Computed properties of Pd3In2AlI2 (I-4m2)

The starting structure is that of Pd5AlI2 (I4/mmm), with 2/5 of the Pd replaced by In in one ordered arrangement.

Method
VASP relaxed the cell in PBE+D3(BJ), with PBE PAW potentials (Al, Pd, In_d, I), a 450 eV cutoff, Gaussian smearing of 0.1 eV.

Computing times, on virtual CPUs of a shared server
Method | k-points | Work | Runs | Total CPU time
PBE+D3(BJ) (VASP) | 10×10×10 | 5 cells of 8 atoms, relaxed | 34 | 1.8 h
This crystal was computed as one of a series. A total includes any relaxation, mostly from another method's geometry, and further runs for band edges, spin states, other properties or references, whose cells and meshes can differ.

A machine-learned potential finds that this structure, once disturbed, distorts and gains at least 111 meV per atom. The formation energy's elemental references include the I2 molecule. The density of states is a broadened average over interpolated bands, and can be 20% or more from the value at the Fermi level itself.

Structure
The crystal is tetragonal (I-4m2). Its primitive cell in POSCAR format:
Pd3In2AlI2
1.0
0 -3.8839 0
-3.8839 0 0
1.942 -1.942 -11.9784
Al Pd In I
1 3 2 2
Direct
0.5 0.5 0
0.5843 0.9157 0.8313
0.9157 0.5843 0.1687
0 0 0
0.093 0.407 0.814
0.407 0.093 0.186
0.1901 0.8099 0.6197
0.8099 0.1901 0.3803

Properties
Formation energy (eV/atom): PBE+D3(BJ) gives −0.464
Volume per atom (Å³): PBE+D3(BJ) gives 22.59
Density of states at E_F (states/eV per atom): PBE+D3(BJ) gives 0.27

It has no band gap in PBE+D3(BJ).